Crystal record: CaPt2GaPb (P4/nmm)

CaPt2GaPb was derived from CaPt2GaSi (P4/nmm) by replacing Si by Pb.

We optimised the atoms and lattice with plane-wave r2SCAN in VASP, keeping the symmetry. We then ran the hybrid HSE06 (VASP) on the result. For comparison we relaxed it with PBEsol (VASP) and the machine-learned potential MACE-MPA-0.

Computing times, on virtual CPUs of a shared Intel Xeon server
Method | k-points | One run
r2SCAN (VASP) | 7×7×3 | not given
r2SCAN (GPAW) | 7×7×3 | 6.2 min on 8 CPUs
PBEsol (VASP) | 7×7×3 | not given
SCAN (VASP) | 7×7×3 | not given
HSE06 (VASP) | 8×8×4 | not given
N12-SX (VASP) | 8×8×4 | not given
MACE-MPA-0 | n/a | under 1 s on 1 CPU
One run is the wall time to compute the 10-atom cell from scratch, at fixed geometry with those k-points, plus any analysis of its bands, orbitals and charges, which differs between methods. HSE06 (VASP) takes its exact exchange from every second k-point along each axis. N12-SX (VASP) takes its exact exchange from every second k-point along each axis.

HSE06 tends to make a metal's bands too wide and its moments too large, so a GGA is often nearer to measurement. The density of states is a broadened average over interpolated bands, and can be 20% or more from the value at the Fermi level itself.

The crystal is tetragonal, P4/nmm (No. 129, origin choice 1), with a = 4.218 Å, c = 11.868 Å. Its sites are Pb 2c (0, 1/2, 0.1480); Ca 2c (1/2, 0, 0.2814); Ga 2b (0, 0, 1/2); Pt 2a (0, 0, 0), 2c (0, 1/2, 0.3809).

Property | r2SCAN | HSE06 | PBEsol | MACE-MPA-0
Formation energy (eV/atom) | −0.674 | n/a | −0.581 | −0.605
Volume per atom (Å³) | 21.12 | n/a | 20.66 | 21.75
Bulk modulus (GPa) | n/a | n/a | 96 | 69
Density of states at E_F (states/eV per atom) | 0.48 | 0.35 | 0.48 | n/a
Highest phonon at Γ (cm⁻¹) | n/a | n/a | 205 | 182

It has no band gap in r2SCAN. It has none in HSE06 or N12-SX either.

At 0 K, PBEsol finds no imaginary vibration at the zone centre, though MACE-MPA-0 finds a vibration that is very soft or unstable.